Computed properties of Ru3As10P2 (P-1)

Ru3As10P2 was modelled from RuP4 (P-1) by replacing 83.3% of the P by As in an ordered pattern.

Method
We optimised the atoms and lattice with plane-wave HSE06, keeping the symmetry. For comparison we relaxed it with r2SCAN and the machine-learned potential SevenNet-l3i5.

Computing times, on virtual CPUs of a shared AMD EPYC server
Method | k-points | One run
HSE06 | 3×2×2 | 84 s on 1 CPU
r2SCAN | 6×4×4 | 94 s on 2 CPUs
r2SCAN+D3(BJ)-ATM | 6×4×4 | 2.1 min on 4 CPUs
SevenNet-l3i5 | n/a | under 1 s on 1 CPU
One run is the wall time to compute the 15-atom cell from scratch, at fixed geometry with those k-points, plus any analysis of its bands, orbitals and charges, which differs between methods. Semilocal runs correct the energies, forces and stresses of HSE06 for a coarse k-mesh, and a single run's time leaves them out.

The formation energy's elemental references include orthorhombic P. The HSE06 k-mesh is coarse, which can put its gap about 0.05 eV off.

Structure
data_Ru3As10P2
_symmetry_space_group_name_H-M 'P-1'
_symmetry_Int_Tables_number 2
_cell_length_a 4.97
_cell_length_b 7.567
_cell_length_c 7.954
_cell_angle_alpha 111.09
_cell_angle_beta 91.01
_cell_angle_gamma 100.74
loop_
_atom_site_label
_atom_site_fract_x
_atom_site_fract_y
_atom_site_fract_z
As1 0.1555 0.1602 0.785
As2 0.7977 0.2923 0.1282
As3 0.2626 0.4218 0.4492
As4 0.6604 0.0941 0.4362
P1 0.3811 0.1653 0.224
As5 0.3977 0.6303 0.1067
Ru1 0 0 0
Ru2 0.0598 0.622 0.3302

Stability
At 0 K, HSE06 finds no imaginary vibration at the zone centre. Its HSE06 energy of mixing from RuP4 and RuAs4 in the P-1 structure is +24 meV/atom.

Properties
Property | HSE06 | r2SCAN | SevenNet-l3i5
Band gap (eV) | 1.22 | 0.66 | n/a
Formation energy (eV/atom) | −0.372 | −0.273 | −0.247
Volume per atom (Å³) | 18.20 | 18.48 | 18.84
Bulk modulus (GPa) | n/a | n/a | 110
Harmonic-mean electron mass (m_e) | n/a | 0.383 | n/a
Shear modulus (GPa) | n/a | n/a | 34

In HSE06 the gap is indirect. PBEsol in a DFT program disagrees on the shear modulus, giving 78 GPa.